Relaxed structures: GaAlP2

In GaAlP2, every P atom was replaced by N, As or Sb. Each began in the structure of GaAlP2, and the atoms and the lattice relaxed within its symmetry.

GaAlAs2 (P3m1), held on the lattice of GaAlP2, relaxed in PBEsol (VASP):
{"group": "P3m1", "cell": {"a": 3.847, "c": 6.334}, "sites": [["Al", "1b", "1/3", "2/3", 0.9998], ["As", "1b", "1/3", "2/3", 0.3745], ["As", "1c", "2/3", "1/3", 0.8743], ["Ga", "1c", "2/3", "1/3", 0.5014]]}
